Relaxed structures: NbMo7

One point defect at a time was put into NbMo7: Nb-on-Mo antisite (site 1 of 3); B interstitial; He interstitial. The perfect cell has 32 atoms. Its lattice was held, and the atoms relaxed.

NbMo7 (R-3m), relaxed in r2SCAN+D3(BJ)-ATM:
{"group": "R-3m", "cell": {"a": 8.93, "c": 10.946}, "sites": [["Mo", "6c", 0, 0, 0.3763], ["Mo", "18h", 0.0014, 0.5007, 0.3746], ["Mo", "18h", 0.0016, 0.5008, 0.1245], ["Nb", "6c", 0, 0, 0.1266]]}

A neutral Nb-on-Mo antisite (site 1 of 3) in NbMo7 (R-3m), 32-atom cell, relaxed in r2SCAN:
{"group": "R3m", "cell": {"a": 8.952, "c": 21.952}, "sites": [["Mo", "3a", 0, 0, 0.1885], ["Mo", "3a", 0, 0, 0.3118], ["Mo", "3a", 0, 0, 0.6872], ["Mo", "9b", 0.0009, 0.5005, 0.1876], ["Mo", "9b", 0.0014, 0.5007, 0.3127], ["Mo", "9b", 0.0014, 0.5007, 0.8127], ["Mo", "9b", 0.0024, 0.5012, 0.9378], ["Mo", "9b", 0.1671, 0.3341, 0.7707], ["Mo", "9b", 0.1671, 0.3341, 0.3954], ["Mo", "9b", 0.1678, 0.3356, 0.8958], ["Mo", "9b", 0.1678, 0.3357, 0.0205], ["Nb", "3a", 0, 0, 0.0634], ["Nb", "3a", 0, 0, 0.4364], ["Nb", "3a", 0, 0, 0.5633], ["Nb", "3a", 0, 0, 0.8116], ["Nb", "3a", 0, 0, 0.9378]]}

A neutral Nb-on-Mo antisite (site 1 of 3) in NbMo7 (R-3m), 32-atom cell, relaxed in PBEsol:
{"group": "R3m", "cell": {"a": 8.891, "c": 21.792}, "sites": [["Mo", "3a", 0, 0, 0.1884], ["Mo", "3a", 0, 0, 0.3119], ["Mo", "3a", 0, 0, 0.6872], ["Mo", "9b", 0.0008, 0.5004, 0.1876], ["Mo", "9b", 0.0013, 0.5006, 0.3127], ["Mo", "9b", 0.0013, 0.5006, 0.8127], ["Mo", "9b", 0.0022, 0.5011, 0.9378], ["Mo", "9b", 0.167, 0.334, 0.3954], ["Mo", "9b", 0.167, 0.3341, 0.7707], ["Mo", "9b", 0.1677, 0.3354, 0.8958], ["Mo", "9b", 0.1677, 0.3355, 0.0206], ["Nb", "3a", 0, 0, 0.0634], ["Nb", "3a", 0, 0, 0.4365], ["Nb", "3a", 0, 0, 0.5632], ["Nb", "3a", 0, 0, 0.8117], ["Nb", "3a", 0, 0, 0.9377]]}

A neutral Nb-on-Mo antisite (site 1 of 3) in NbMo7 (R-3m), 32-atom cell, relaxed in r2SCAN+D3(BJ)-ATM:
{"group": "R3m", "cell": {"a": 8.93, "c": 21.892}, "sites": [["Mo", "3a", 0, 0, 0.3128], ["Mo", "3a", 0, 0, 0.6882], ["Mo", "3a", 0, 0, 0.8115], ["Mo", "9b", 0.0008, 0.5004, 0.5626], ["Mo", "9b", 0.0008, 0.5004, 0.9379], ["Mo", "9b", 0.0022, 0.5011, 0.4375], ["Mo", "9b", 0.0023, 0.5011, 0.3128], ["Mo", "9b", 0.1671, 0.3342, 0.1457], ["Mo", "9b", 0.1674, 0.3347, 0.0206], ["Mo", "9b", 0.1674, 0.3347, 0.5206], ["Mo", "9b", 0.1678, 0.3357, 0.3955], ["Nb", "3a", 0, 0, 0.0622], ["Nb", "3a", 0, 0, 0.1884], ["Nb", "3a", 0, 0, 0.4367], ["Nb", "3a", 0, 0, 0.5635], ["Nb", "3a", 0, 0, 0.9366]]}

A neutral B interstitial in NbMo7 (R-3m), 32-atom cell, relaxed in r2SCAN:
33
Lattice="4.476 7.7526 0 4.476 -7.7526 0 -4.476 2.5842 -7.3173" pbc="T T T"
Mo 2.255 3.924 -6.866
Mo -0.019 -0.04 -6.847
Mo -2.249 3.895 -6.824
Mo -0.028 7.757 -6.823
Mo 0.236 2.45 -6.138
Mo 2.19 -1.269 -5.916
Nb 4.457 2.611 -5.889
Mo 2.216 6.485 -5.924
Mo -0.09 -2.519 -5.004
Mo -2.258 1.302 -4.998
Mo 2.25 1.274 -4.993
B -1.186 3.213 -4.997
Nb -0.04 5.175 -5.025
Mo -0.03 0.027 -4.111
Mo 4.443 0.029 -4.084
Mo 2.213 3.885 -4.093
Mo 1.923 -3.69 -3.856
Mo -0.044 2.594 -3.195
Mo 2.205 6.489 -3.189
Mo 2.186 -1.204 -3.147
Mo 4.382 2.587 -3.131
Mo 2.21 1.319 -2.261
Mo 6.666 1.331 -2.267
Nb 4.434 -2.572 -2.249
Mo 4.392 5.202 -2.223
Nb -0.025 0.037 -1.361
Mo 4.459 0.027 -1.403
Mo 2.181 -3.851 -1.276
Mo 2.204 3.873 -1.339
Mo 6.718 -1.305 -0.464
Mo 4.447 -5.144 -0.429
Mo 2.228 -1.275 -0.424
Mo 4.444 2.599 -0.443

A neutral B interstitial in NbMo7 (R-3m), 32-atom cell, relaxed in PBEsol:
33
Lattice="4.4455 7.6998 0 4.4455 -7.6998 0 -4.4455 2.5666 -7.264" pbc="T T T"
Mo -0.019 -0.041 -6.799
Mo -2.233 3.867 -6.771
Mo 2.242 3.898 -6.816
Mo -0.026 7.705 -6.771
Mo 0.241 2.43 -6.098
Mo 2.176 -1.262 -5.871
Mo 2.199 6.44 -5.88
Nb 4.427 2.595 -5.847
Mo -0.092 -2.501 -4.969
Mo -2.242 1.296 -4.962
Mo 2.239 1.266 -4.956
B -1.178 3.191 -4.961
Nb -0.041 5.138 -4.986
Mo -0.029 0.027 -4.08
Mo 4.412 0.027 -4.055
Mo 2.197 3.858 -4.065
Mo 1.904 -3.661 -3.823
Mo -0.046 2.578 -3.175
Mo 2.188 6.445 -3.168
Mo 2.172 -1.194 -3.123
Mo 4.351 2.568 -3.109
Nb 4.403 -2.554 -2.235
Mo 2.193 1.309 -2.244
Mo 6.621 1.322 -2.249
Mo 4.36 5.17 -2.205
Mo 4.428 0.025 -1.396
Mo 2.168 -3.823 -1.264
Nb -0.023 0.039 -1.349
Mo 2.186 3.845 -1.33
Mo 6.676 -1.296 -0.463
Mo 4.417 -5.11 -0.427
Mo 2.214 -1.266 -0.421
Mo 4.414 2.58 -0.438

A neutral B interstitial in NbMo7 (R-3m), 32-atom cell, relaxed in r2SCAN+D3(BJ)-ATM:
33
Lattice="4.4648 7.7333 0 4.4648 -7.7333 0 -4.4648 2.5778 -7.2974" pbc="T T T"
Mo -0.019 -0.04 -6.829
Mo -2.244 3.886 -6.805
Mo 2.25 3.914 -6.847
Mo -0.028 7.738 -6.804
Mo 0.236 2.444 -6.122
Mo 2.185 -1.267 -5.9
Nb 4.446 2.605 -5.873
Mo 2.21 6.469 -5.908
Mo -0.091 -2.512 -4.99
Mo -2.252 1.299 -4.985
Mo 2.245 1.271 -4.979
B -1.183 3.205 -4.983
Nb -0.04 5.162 -5.01
Mo -0.03 0.027 -4.1
Mo 4.431 0.029 -4.073
Mo 2.207 3.875 -4.082
Mo 1.918 -3.68 -3.845
Mo -0.044 2.588 -3.186
Mo 2.199 6.473 -3.181
Mo 2.181 -1.2 -3.138
Mo 4.371 2.581 -3.123
Mo 2.204 1.315 -2.255
Mo 6.649 1.328 -2.261
Nb 4.423 -2.565 -2.244
Mo 4.381 5.19 -2.217
Nb -0.025 0.037 -1.357
Mo 4.448 0.026 -1.4
Mo 2.176 -3.841 -1.272
Mo 2.198 3.863 -1.335
Mo 6.701 -1.301 -0.463
Mo 4.435 -5.131 -0.428
Mo 2.223 -1.272 -0.423
Mo 4.433 2.592 -0.441
